Relaxed structures: Si2CGe

A uniaxial stress strained Si2CGe along [0001]. Positive strain is tensile. Indices refer to the conventional cell of the ordered crystal (R3m). The atoms and the rest of the lattice relaxed, so that the only stress is the imposed one.

Si2CGe (R3m), -0.5% uniaxial strain along [0001], relaxed in PBE (GPAW):
{"group": "R3m", "cell": {"a": 3.467, "c": 17.863}, "sites": [["C", "3a", 0, 0, 0.9993], ["Ge", "3a", 0, 0, 0.4963], ["Si", "3a", 0, 0, 0.3624], ["Si", "3a", 0, 0, 0.892]]}

Si2CGe (R3m), +0.5% uniaxial strain along [0001], relaxed in PBE (GPAW):
{"group": "R3m", "cell": {"a": 3.447, "c": 18.043}, "sites": [["C", "3a", 0, 0, 0.9992], ["Ge", "3a", 0, 0, 0.4957], ["Si", "3a", 0, 0, 0.3623], ["Si", "3a", 0, 0, 0.8928]]}

Si2CGe (R3m), +1% uniaxial strain along [0001], relaxed in PBE (GPAW) (doubtful):
{"group": "R3m", "cell": {"a": 3.426, "c": 18.133}, "sites": [["C", "3a", 0, 0, 0.0007], ["Ge", "3a", 0, 0, 0.505], ["Si", "3a", 0, 0, 0.1065], ["Si", "3a", 0, 0, 0.6378]]}

Si2CGe (R3m), +1% uniaxial strain along [0001], other dimensions held, relaxed in PBE (GPAW):
{"group": "R3m", "cell": {"a": 3.458, "c": 18.133}, "sites": [["C", "3a", 0, 0, 0.001], ["Ge", "3a", 0, 0, 0.5041], ["Si", "3a", 0, 0, 0.1073], ["Si", "3a", 0, 0, 0.6376]]}
